Ga8P3NAs4 (R3m)

This crystal was modelled from In2PAs (R3m; itself made from InP by substitution) by replacing 25% of the P by N in an ordered pattern, then replacing In by Ga.

How was it computed?
The DFT code relaxed the cell in PBEsol, with the DFT code's soft PAW datasets, plane waves to 420 eV, Gaussian smearing of 0.02 eV. A copy was also relaxed with the machine-learned potential MACE-MPA-0 and r2SCAN.

Computing times, on virtual CPUs of a shared Intel Xeon (Granite Rapids) server
Method | k-points | One run
PBEsol | 4×4×4 | 3.1 min on 1 CPU
r2SCAN | 4×4×4 | 72 s on 1 CPU
HSEsol | 2×2×2 | 8.8 min on 1 CPU
MACE-MPA-0 | n/a | under 1 s on 1 CPU
One run is the wall time to compute the 16-atom cell from scratch, at fixed geometry with those k-points, plus any analysis of its bands, orbitals and charges, which differs between methods.

The formation energy's elemental references include orthorhombic P.

Where are the atoms?
data_Ga8P3NAs4
_symmetry_space_group_name_H-M 'R3m'
_symmetry_Int_Tables_number 160
_cell_length_a 7.681
_cell_length_b 7.681
_cell_length_c 18.875
_cell_angle_alpha 90
_cell_angle_beta 90
_cell_angle_gamma 120
loop_
_atom_site_label
_atom_site_fract_x
_atom_site_fract_y
_atom_site_fract_z
N1 0 0 0.8751
P1 0.1663 0.3326 0.208
As1 0 0 0.3756
As2 0.3307 0.1653 0.0423
Ga1 0 0 0.9847
Ga2 0.1677 0.3355 0.3305
Ga3 0 0 0.5035
Ga4 0.365 0.1825 0.1729

What is known of its stability?
At 0 K, PBEsol finds no imaginary vibration at the zone centre.

What does the calculation predict?
Property | PBEsol | MACE-MPA-0 | r2SCAN
Formation energy (eV/atom) | −0.263 | −0.305 | −0.376
Volume per atom (Å³) | 20.09 | 20.97 | 20.20
Bulk modulus (GPa) | 80 | 74 | 83
Highest TO phonon at Γ (cm⁻¹) | 428 | 370 | 433

It has no band gap in PBEsol.